Relaxed structures: RhCo2

In RhCo2, every Rh atom was replaced by Cu or Pd. Each began in the structure of RhCo2, and the atoms and the lattice relaxed within its symmetry.

PdCo2 (P-6m2), spin-polarized, relaxed in PBE (VASP):
{"group": "P-6m2", "cell": {"a": 2.638, "c": 25.04}, "sites": [["Co", "1c", "1/3", "2/3", 0], ["Co", "1d", "1/3", "2/3", 0.5], ["Co", "2h", "1/3", "2/3", 0.1738], ["Co", "2i", "2/3", "1/3", 0.2489], ["Co", "2i", "2/3", "1/3", 0.4235], ["Pd", "2h", "1/3", "2/3", 0.3364], ["Pd", "2i", "2/3", "1/3", 0.0865]]}

CuCo2 (P-6m2), held on the lattice of RhCo2, spin-polarized, relaxed in PBE (VASP):
{"group": "P-6m2", "cell": {"a": 2.614, "c": 24.825}, "sites": [["Co", "1c", "1/3", "2/3", 0], ["Co", "1d", "1/3", "2/3", 0.5], ["Co", "2h", "1/3", "2/3", 0.1717], ["Co", "2i", "2/3", "1/3", 0.2489], ["Co", "2i", "2/3", "1/3", 0.4211], ["Cu", "2h", "1/3", "2/3", 0.3352], ["Cu", "2i", "2/3", "1/3", 0.0854]]}
